Relaxed structures: In3GaO6

Biaxial strain was applied to In3GaO6 in the (10-10) plane. Positive strain is tensile. The atoms and the rest of the lattice relaxed, so that the only stress is the imposed one.

In3GaO6 (R32), +0.75% biaxial strain in the (10-10) plane, relaxed in PBEsol (VASP):
{"group": "C2", "cell": {"a": 9.277, "b": 5.432, "c": 10.063, "beta": 107.76}, "sites": [["Ga", "4c", 0.0514, 0.3765, 0.152], ["In", "4c", 0.0563, 0.8773, 0.6671], ["In", "4c", 0.195, 0.8755, 0.0866], ["In", "4c", 0.1964, 0.3762, 0.5914], ["O", "2a", 0, 0.097, 0], ["O", "2b", 0, 0.585, 0.5], ["O", "4c", 0.0911, 0.241, 0.7562], ["O", "4c", 0.0996, 0.7024, 0.2435], ["O", "4c", 0.1401, 0.516, 0.0004], ["O", "4c", 0.1467, 0.0243, 0.5], ["O", "4c", 0.2351, 0.1851, 0.2434]]}

In3GaO6 (R32), +1.5% biaxial strain in the (10-10) plane, relaxed in PBEsol (VASP):
{"group": "C2", "cell": {"a": 9.215, "b": 5.473, "c": 10.117, "beta": 107.38}, "sites": [["Ga", "4c", 0.0519, 0.3765, 0.1515], ["In", "4c", 0.0567, 0.8782, 0.6664], ["In", "4c", 0.1946, 0.8744, 0.0871], ["In", "4c", 0.1959, 0.376, 0.5922], ["O", "2a", 0, 0.0968, 0], ["O", "2b", 0, 0.5863, 0.5], ["O", "4c", 0.091, 0.2407, 0.7561], ["O", "4c", 0.0992, 0.7022, 0.2432], ["O", "4c", 0.1404, 0.5156, 0.0009], ["O", "4c", 0.1471, 0.0256, 0.5], ["O", "4c", 0.2352, 0.1848, 0.243]]}

In3GaO6 (R32), +2.25% biaxial strain in the (10-10) plane, relaxed in PBEsol (VASP):
{"group": "C2", "cell": {"a": 9.156, "b": 5.513, "c": 10.172, "beta": 107.02}, "sites": [["Ga", "4c", 0.0525, 0.3763, 0.151], ["In", "4c", 0.0571, 0.8789, 0.6658], ["In", "4c", 0.1942, 0.8734, 0.0876], ["In", "4c", 0.1953, 0.3758, 0.5928], ["O", "2a", 0, 0.0965, 0], ["O", "2b", 0, 0.5873, 0.5], ["O", "4c", 0.091, 0.2404, 0.7561], ["O", "4c", 0.0989, 0.702, 0.243], ["O", "4c", 0.1409, 0.5152, 0.0014], ["O", "4c", 0.1474, 0.0269, 0.5], ["O", "4c", 0.2353, 0.1846, 0.2426]]}

In3GaO6 (R32), +2.25% biaxial strain in the (10-10) plane, other dimensions held, relaxed in PBEsol (VASP):
{"group": "C2", "cell": {"a": 9.339, "b": 5.513, "c": 10.212, "beta": 107.75}, "sites": [["Ga", "4c", 0.0514, 0.3765, 0.1512], ["In", "4c", 0.0563, 0.8778, 0.6661], ["In", "4c", 0.1951, 0.8748, 0.0874], ["In", "4c", 0.1964, 0.3759, 0.5922], ["O", "2a", 0, 0.0963, 0], ["O", "2b", 0, 0.5848, 0.5], ["O", "4c", 0.0913, 0.2406, 0.7564], ["O", "4c", 0.099, 0.7036, 0.2429], ["O", "4c", 0.1403, 0.5154, 0.0007], ["O", "4c", 0.1472, 0.0248, 0.5001], ["O", "4c", 0.2354, 0.1855, 0.2428]]}
